Relaxed structures: Pt5Cu4

In Pt5Cu4, one Cu atom in 16 (site 1 of 4) was replaced by Zn or Au. All runs used one cell of 36 atoms, in which the atoms and the lattice relaxed.

Zn substituting for Cu (site 1 of 4) in Pt5Cu4 (P1), 1 in 16, relaxed in r2SCAN:
36
Lattice="-4.6395 3.1798 -5.783 4.7111 3.1859 -5.7657 -1.4868 -6.043 -5.7946" pbc="T T T"
Pt 0.185 -0.73 -15.297
Cu -2.228 0.454 -14.699
Zn 0.127 1.634 -14.079
Cu -3.007 -1.826 -13.446
Cu 1.666 -1.82 -13.429
Pt -0.724 -0.594 -12.825
Pt 0.039 4.04 -12.816
Cu -3.026 0.58 -12.207
Cu 1.66 0.57 -12.19
Pt -6.122 -2.856 -11.571
Pt -0.685 1.755 -11.571
Pt -3.771 -1.678 -10.897
Pt 0.898 -1.677 -10.872
Pt -1.458 -0.506 -10.171
Pt 3.213 -0.501 -10.152
Pt -0.69 4.105 -10.162
Pt 0.146 -3.918 -9.528
Pt -3.766 0.708 -9.524
Pt 0.897 0.707 -9.517
Cu -2.232 -2.726 -8.93
Cu -1.484 1.899 -8.913
Cu 3.189 1.9 -8.905
Cu 0.107 -1.554 -8.288
Cu 0.871 3.06 -8.277
Cu -2.271 -0.384 -7.653
Cu 2.367 -0.373 -7.64
Pt -0.753 -3.767 -7.058
Pt 0.005 0.848 -7.044
Cu -2.301 2.007 -6.42
Cu 2.376 2.017 -6.412
Pt -0.717 -1.431 -5.784
Pt 0.038 3.178 -5.77
Pt -3.047 -0.254 -5.107
Pt 1.63 -0.242 -5.094
Pt -0.732 0.919 -4.385
Cu 0.837 -0.12 -2.499

Zn substituting for Cu (site 1 of 4) in Pt5Cu4 (P1), 1 in 16, relaxed in PBEsol:
36
Lattice="-4.6167 3.1685 -5.7497 4.6863 3.1719 -5.7327 -1.4774 -6.0085 -5.7558" pbc="T T T"
Pt -1.404 0.336 -17.225
Pt 0.183 -0.715 -15.212
Cu -2.214 0.465 -14.607
Zn 0.129 1.634 -13.99
Cu -2.992 -1.806 -13.362
Cu 1.658 -1.802 -13.347
Pt -0.718 -0.59 -12.747
Pt 0.041 4.021 -12.74
Cu -3.009 0.582 -12.135
Cu 1.651 0.572 -12.117
Pt -0.683 1.75 -11.491
Pt -3.751 -1.66 -10.83
Pt 0.894 -1.661 -10.805
Pt -1.452 -0.493 -10.11
Pt 3.197 -0.489 -10.095
Pt -0.689 4.095 -10.105
Pt 0.146 -3.888 -9.474
Pt -3.748 0.717 -9.475
Pt 0.892 0.712 -9.465
Cu -2.219 -2.703 -8.871
Cu -1.476 1.898 -8.857
Cu 3.174 1.897 -8.85
Cu 0.105 -1.54 -8.236
Cu 0.864 3.049 -8.229
Cu -2.26 -0.375 -7.606
Cu 2.358 -0.368 -7.594
Pt -0.746 -3.751 -7.013
Pt 0.008 0.841 -7.001
Cu -2.289 1.998 -6.384
Cu 2.364 2.007 -6.376
Pt -0.714 -1.422 -5.743
Pt 0.036 3.163 -5.73
Pt -3.032 -0.248 -5.076
Pt 1.621 -0.236 -5.064
Pt -0.73 0.921 -4.361
Cu 0.83 -0.118 -2.484

Au substituting for Cu (site 1 of 4) in Pt5Cu4 (P1), 1 in 16, relaxed in r2SCAN:
36
Lattice="-4.634 3.1929 -5.8001 4.721 3.2053 -5.7917 -1.486 -6.0687 -5.8114" pbc="T T T"
Pt 0.19 -0.778 -15.384
Cu -2.213 0.464 -14.754
Cu 1.672 -1.823 -13.483
Pt -0.732 -0.631 -12.864
Pt 0.06 4.092 -12.849
Cu -3.017 0.587 -12.249
Cu 1.673 0.558 -12.188
Pt 3.228 -2.847 -11.6
Pt -0.704 1.757 -11.521
Pt -3.764 -1.683 -10.98
Pt 0.899 -1.687 -10.908
Pt 1.669 2.939 -10.908
Pt 3.209 -0.467 -10.25
Pt -1.454 -0.517 -10.199
Pt -0.694 4.135 -10.195
Pt 0.146 -3.925 -9.557
Pt -3.752 0.751 -9.577
Pt 0.913 0.705 -9.534
Cu -2.204 -2.759 -8.985
Cu -1.471 1.914 -8.931
Cu 3.202 1.913 -8.942
Au -4.514 -1.572 -8.297
Cu 0.122 -1.556 -8.316
Cu 0.877 3.066 -8.308
Cu 2.394 -0.368 -7.665
Cu -2.236 -0.334 -7.68
Cu -1.52 4.232 -7.687
Pt -0.753 -3.779 -7.091
Pt 0.024 0.857 -7.066
Cu -2.293 2.018 -6.44
Cu 2.385 2.032 -6.437
Pt -0.716 -1.427 -5.822
Pt 0.047 3.189 -5.793
Pt 1.624 -0.229 -5.112
Pt -0.729 0.916 -4.407
Cu 0.831 -0.108 -2.506

Au substituting for Cu (site 1 of 4) in Pt5Cu4 (P1), 1 in 16, relaxed in PBEsol:
36
Lattice="-4.6149 3.1792 -5.7685 4.6919 3.1873 -5.7548 -1.4789 -6.0332 -5.7752" pbc="T T T"
Pt 0.18 -0.763 -15.296
Cu -2.21 0.469 -14.664
Cu 1.657 -1.807 -13.399
Pt -0.731 -0.627 -12.786
Pt 0.054 4.065 -12.77
Cu -3.007 0.587 -12.178
Cu 1.659 0.558 -12.123
Pt 3.207 -2.833 -11.52
Pt -0.706 1.75 -11.451
Pt -3.75 -1.668 -10.911
Pt 0.889 -1.672 -10.842
Pt 1.654 2.926 -10.842
Pt 3.185 -0.46 -10.185
Pt -1.454 -0.508 -10.141
Pt -0.698 4.118 -10.137
Pt 0.141 -3.898 -9.505
Pt 0.899 0.707 -9.485
Pt -3.741 0.751 -9.527
Cu -2.198 -2.736 -8.922
Cu -1.47 1.908 -8.876
Cu 3.18 1.905 -8.883
Au -4.503 -1.557 -8.252
Cu 0.114 -1.544 -8.265
Cu 0.865 3.052 -8.259
Cu 2.377 -0.364 -7.619
Cu -2.23 -0.336 -7.633
Cu -1.518 4.213 -7.642
Pt -0.746 -3.763 -7.046
Pt 0.022 0.848 -7.023
Cu -2.285 2.007 -6.404
Cu 2.369 2.02 -6.399
Pt -0.714 -1.42 -5.779
Pt 0.041 3.17 -5.752
Pt 1.614 -0.225 -5.08
Pt -0.729 0.916 -4.382
Cu 0.824 -0.108 -2.491
